Crystal record: CoRh3As4S4 (R3)

This crystal was built from RhAsS (P213) by replacing 25% of the Rh by Co in an ordered pattern.

Method
HSE06: hybrid DFT (VASP), gave the structure
r2SCAN: meta-GGA DFT (VASP), relaxed for itself
HLE17: meta-GGA DFT (VASP), at the HSE06 geometry

Computing times, on virtual CPUs of a shared Intel Xeon server
Method | k-points | One run
HSE06 (VASP) | 2×2×2 | not given
r2SCAN (VASP) | 5×5×5 | not given
HLE17 (VASP) | 5×5×5 | not given
DSH (VASP) | 3×3×3 | not given
HSE06+BSE (VASP) | 5×5×5 | not given
PBEsol+DMFT (w2dynamics) | 6×6×6 | 11 min on 8 CPUs
One run is the wall time to compute the 12-atom cell from scratch, at fixed geometry with those k-points, plus any analysis of its bands, orbitals and charges, which differs between methods. One run of DSH (VASP) leaves out the run for its permittivity. Semilocal runs correct the energies, forces and stresses of HSE06 (VASP) for a coarse k-mesh, and a single run's time leaves them out. The time of a method with +BSE in its name includes its semilocal bands and screening, but not the run whose gap it borrows. DMFT's k-points and times are for primitive cells, which can have fewer atoms, and one run covers its bands and all the iterations of its loop.

The properties listed below are for a state with no moment on Co. The formation energy's elemental references include the S8 molecule. Optical values are for the mean permittivity over polarisations, from direct transitions, broadened by 0.1 eV or more, and lack excitons, local fields and phonons. They have a k-mesh of their own (8×8×8), which can leave them a few per cent off. For HSE06 they come from its own bands, often on a coarser mesh. The onset of absorption is not the band gap. In tests on known crystals, it was typically 23% too low in PBEsol and 8% too low in r2SCAN, but 9% too high with the hybrid HSE06. In tests on transparent crystals, the index at 589 nm was typically 11% too high in PBEsol and 6% too high in r2SCAN, and 3 or 4% off with the hybrid HSE06. HLE17 is the meta-GGA TPSS with its exchange raised by a quarter and its correlation halved, for band gaps. The HSE06 k-mesh is coarse, which can put its gap about 0.1 eV off.

Properties
Property | HSE06 | r2SCAN | HLE17
Band gap (eV) | 1.86 | 1.14 | 0.83
Formation energy (eV/atom) | −0.766 | −0.674 | n/a
Volume per atom (Å³) | 15.54 | 15.84 | n/a
Onset of strong absorption (10 per μm), in eV | 2.37 | 1.69 | 1.40
Reflectance at 589 nm (%) | 39.5 | 51.3 | 53.0
Refractive index at 589 nm | 4.38 | 5.34 | 4.83

In HSE06 the gap is indirect. Dynamical mean-field theory (PBEsol+DMFT in w2dynamics; U = 7.3 eV and J = 0.88 eV on Co d; U = 4.5 eV and J = 0.67 eV on Rh d; a static U of 2 eV on As p and 3 eV on S p) describes the paramagnet at 600 K. Such results depend on U and J, and a gap is typically 0.6 eV off. The paramagnet is an insulator, whose states are 55% Co and Rh d just below the gap and 51% just above. It has a gap of about 1.1 eV and no large unscreened d moment.

Stability
At 0 K, PBEsol in the program VASP finds no imaginary vibration at the zone centre. Its HSE06 energy of mixing from RhAsS and CoAsS in the P213 structure is +10 meV/atom.

Structure
Trigonal, R3 (No. 146, hexagonal axes), with a = 8.076 Å, c = 9.902 Å
S 3a (0, 0, 0.863), 9b (0.0978, 0.4145, 0.043)
As 3a (0, 0, 0.635), 9b (0.2399, 0.2518, 0.124)
Co 3a (0, 0, 0.255)
Rh 9b (0.4970, 0.0025, 0.249)

Co has 3 As at 2.37 and 3 S at 2.31 Å.